Computed properties of Ca6CuPdGa6Sn4 (P-62m)

This crystal was built from Mg3PdGa3Ge2 (P-62m) by replacing Ge by Sn, then replacing Mg by Ca, then replacing 50% of the Pd by Cu in an ordered pattern.

How was it computed?
VASP relaxed the cell in r2SCAN, with PBE PAW potentials (Ca_sv, Cu, Ga_d, Pd, Sn_d), a 500 eV cutoff, Gaussian smearing of 0.1 eV. A copy was also relaxed with PBEsol (GPAW) and the machine-learned potential PET-MAD-S 1.6.

Computing times, on virtual CPUs of a shared Intel Xeon server
Method | k-points | One run
r2SCAN (VASP) | 5×5×4 | not given
r2SCAN (GPAW) | 5×5×4 | 7.4 min on 8 CPUs
PBEsol (GPAW) | 5×5×4 | 3.7 min on 6 CPUs
SCAN (VASP) | 5×5×4 | not given
rMS-RPBEl (VASP) | 5×5×4 | not given
PET-MAD-S 1.6 | n/a | under 1 s on 1 CPU
One run is the wall time to compute the 18-atom cell from scratch, at fixed geometry with those k-points, plus any analysis of its bands, orbitals and charges, which differs between methods.

The density of states is a broadened average over interpolated bands, and can be 20% or more from the value at the Fermi level itself.

Where are the atoms?
The crystal is hexagonal (P-62m). Its primitive cell in POSCAR format:
Ca6CuPdGa6Sn4
1.0
7.2489 0 0
-3.6244 6.2777 0
0 0 8.9861
Ca Ga Sn Cu Pd
6 6 4 1 1
Direct
0.4028 0 0
0.403 0 0.5
0.5972 0.5972 0
0.597 0.597 0.5
0 0.4028 0
0 0.403 0.5
0.7778 0 0.2481
0.7778 0 0.7519
0.2222 0.2222 0.2481
0.2222 0.2222 0.7519
0 0.7778 0.2481
0 0.7778 0.7519
0.3333 0.6667 0.2495
0.3333 0.6667 0.7505
0.6667 0.3333 0.2495
0.6667 0.3333 0.7505
0 0 0
0 0 0.5

What is known of its stability?
At 0 K, PET-MAD-S 1.6 finds no imaginary vibration at the zone centre.

What does the calculation predict?
Formation energy (eV/atom): r2SCAN gives −0.555, PBEsol gives −0.549, PET-MAD-S 1.6 gives −0.553
Volume per atom (Å³): r2SCAN gives 22.72, PBEsol gives 22.14, PET-MAD-S 1.6 gives 22.77
Bulk modulus (GPa): PET-MAD-S 1.6 gives 53
Density of states within 0.4 eV of E_F (states/eV per atom): r2SCAN gives 0.29, PBEsol gives 0.32

It has no band gap in r2SCAN.